PbSn4S5 (I4/mmm)

This crystal was built from PbSn4Se5 (I4/mmm; itself made from PbSn4Te5 by substitution) by replacing Se by S.

Structure relaxed by PBEsol in the program VASP. Also run on that structure: the hybrid HSE06 (VASP). Relaxed separately: the machine-learned potential PET-MAD-S 1.6.

Computing times, on virtual CPUs of a shared server
Method | k-points | One run
PBEsol (VASP) | 6×6×6 | 3.9 min on 1 CPU
HSE06 (VASP) | 3×3×3 | 6.3 min on 6 CPUs
PET-MAD-S 1.6 | n/a | under 1 s on 1 CPU
One run is the wall time to compute the 10-atom cell from scratch, at fixed geometry with those k-points, plus any analysis of its bands, orbitals and charges, which differs between methods.

A machine-learned potential finds that this structure, once disturbed, distorts and gains at least 12 meV per atom. Spin-orbit coupling is left out of the properties listed below, though the crystal holds Pb. The formation energy's elemental references include the S8 molecule.

Band gap (eV): HSE06 gives 0.13
Formation energy (eV/atom): PBEsol gives −0.475, PET-MAD-S 1.6 gives −0.479
Volume per atom (Å³): PBEsol gives 24.05, PET-MAD-S 1.6 gives 25.19
Bulk modulus (GPa): PBEsol gives 61

Local-orbital vdW-DF in the program SIESTA disagrees on the volume per atom, giving 27.65 Å³. mBJ in the program VASP has no result, as it failed a test of convergence.

The polar vibrations of monochalcogenides of Ge, Sn or Pb are sensitive to the pseudopotential, the basis and, with a narrow gap or none, the k-mesh. Under one functional, two programs can differ on them by tens of cm⁻¹, and even on whether the cell is stable, so a difference between methods needn't come from the functional. At 0 K, PBEsol finds no imaginary vibration at the zone centre, though local-orbital vdW-DF in the program SIESTA finds it unstable, with imaginary vibration at the zone centre (down to 74i cm⁻¹).

The crystal is tetragonal (I4/mmm). Its primitive cell in POSCAR format:
PbSn4S5
1.0
0 -4.0813 0
-4.0813 0 0
2.0407 -2.0407 -14.4361
S Sn Pb
5 4 1
Direct
0.1025 0.8975 0.7951
0.5 0.5 0
0.8975 0.1025 0.2049
0.3008 0.6992 0.3984
0.6992 0.3008 0.6016
0.3991 0.6009 0.2018
0.7998 0.2002 0.4004
0.2002 0.7998 0.5996
0.6009 0.3991 0.7982
0 0 0